Relaxed structures: Ru2CoPtAl4

Films of Ru2CoPtAl4 with (110) faces were cut to different thicknesses. Each has the bulk's composition, and bare surfaces. The in-plane lattice was held at the bulk's, and all atoms relaxed.

Ru2CoPtAl4 (P4/mmm), relaxed in PBEsol (VASP):
{"group": "P4/mmm", "cell": {"a": 2.979, "c": 11.686}, "sites": [["Al", "2g", 0, 0, 0.1382], ["Al", "2g", 0, 0, 0.3817], ["Co", "1d", 0.5, 0.5, 0.5], ["Pt", "1c", 0.5, 0.5, 0], ["Ru", "2h", 0.5, 0.5, 0.2565]]}

The (110) surface of Ru2CoPtAl4 (P4/mmm), 4.2 Å film, spin-polarized, relaxed in PBEsol (VASP):
16
Lattice="11.6858 0 0 0 4.2135 0 0 0 15.1067" pbc="T T F"
Al 4.31 2.107 6.432
Al 7.376 2.107 6.432
Pt 0 0 6.487
Ru 2.957 0 6.506
Ru 8.728 0 6.506
Al 1.504 2.107 6.472
Al 10.181 2.107 6.472
Co 5.843 0 6.847
Co 5.843 2.107 8.26
Al 1.504 0 8.635
Al 10.181 0 8.635
Pt 0 2.107 8.619
Ru 2.957 2.107 8.601
Ru 8.728 2.107 8.601
Al 4.31 0 8.675
Al 7.376 0 8.675

The (110) surface of Ru2CoPtAl4 (P4/mmm), 6.3 Å film, relaxed in PBEsol (VASP):
24
Lattice="11.6858 0 0 0 4.2135 0 0 0 17.2135" pbc="T T F"
Al 1.534 2.107 6.42
Al 10.152 2.107 6.42
Ru 2.995 0 6.525
Ru 8.691 0 6.525
Al 4.452 2.107 6.549
Al 7.233 2.107 6.549
Pt 0 0 6.559
Co 5.843 0 6.675
Al 1.568 0 8.607
Al 4.425 0 8.607
Al 7.261 0 8.607
Al 10.117 0 8.607
Pt 0 2.107 8.607
Ru 2.953 2.107 8.607
Co 5.843 2.107 8.607
Ru 8.733 2.107 8.607
Co 5.843 0 10.539
Pt 0 0 10.654
Ru 2.995 0 10.688
Ru 8.691 0 10.688
Al 4.452 2.107 10.664
Al 7.233 2.107 10.664
Al 1.534 2.107 10.794
Al 10.152 2.107 10.794

The (110) surface of Ru2CoPtAl4 (P4/mmm), 8.4 Å film, relaxed in PBEsol (VASP):
32
Lattice="11.6858 0 0 0 4.2135 0 0 0 19.3203" pbc="T T F"
Al 1.534 2.107 6.404
Al 10.152 2.107 6.404
Pt 0 0 6.535
Ru 3.01 0 6.505
Ru 8.676 0 6.505
Al 4.465 2.107 6.566
Al 7.221 2.107 6.566
Co 5.843 0 6.701
Al 1.575 0 8.546
Al 10.111 0 8.546
Al 4.425 0 8.627
Al 7.261 0 8.627
Ru 2.955 2.107 8.625
Ru 8.731 2.107 8.625
Pt 0 2.107 8.668
Co 5.843 2.107 8.673
Co 5.843 0 10.647
Pt 0 0 10.653
Ru 2.955 0 10.696
Ru 8.731 0 10.696
Al 4.425 2.107 10.693
Al 7.261 2.107 10.693
Al 1.575 2.107 10.774
Al 10.111 2.107 10.774
Co 5.843 2.107 12.619
Al 4.465 0 12.755
Al 7.221 0 12.755
Pt 0 2.107 12.785
Ru 3.01 2.107 12.816
Ru 8.676 2.107 12.816
Al 1.534 0 12.916
Al 10.152 0 12.916

The (110) surface of Ru2CoPtAl4 (P4/mmm), 10.5 Å film, relaxed in PBEsol (VASP):
40
Lattice="11.6858 0 0 0 4.2135 0 0 0 21.427" pbc="T T F"
Al 1.535 2.107 6.404
Al 10.151 2.107 6.404
Ru 3.014 0 6.501
Ru 8.672 0 6.501
Pt 0 0 6.555
Al 4.473 2.107 6.559
Al 7.213 2.107 6.559
Co 5.843 0 6.712
Al 1.588 0 8.554
Al 4.432 0 8.639
Al 7.253 0 8.639
Al 10.098 0 8.554
Ru 2.969 2.107 8.601
Ru 8.717 2.107 8.601
Pt 0 2.107 8.675
Co 5.843 2.107 8.684
Pt 0 0 10.713
Ru 2.972 0 10.713
Co 5.843 0 10.713
Ru 8.714 0 10.713
Al 1.611 2.107 10.713
Al 4.431 2.107 10.713
Al 7.255 2.107 10.713
Al 10.075 2.107 10.713
Co 5.843 2.107 12.743
Al 4.432 0 12.788
Al 7.253 0 12.788
Pt 0 2.107 12.752
Ru 2.969 2.107 12.826
Ru 8.717 2.107 12.826
Al 1.588 0 12.873
Al 10.098 0 12.873
Co 5.843 0 14.715
Pt 0 0 14.872
Ru 3.014 0 14.926
Ru 8.672 0 14.926
Al 4.473 2.107 14.868
Al 7.213 2.107 14.868
Al 1.535 2.107 15.023
Al 10.151 2.107 15.023
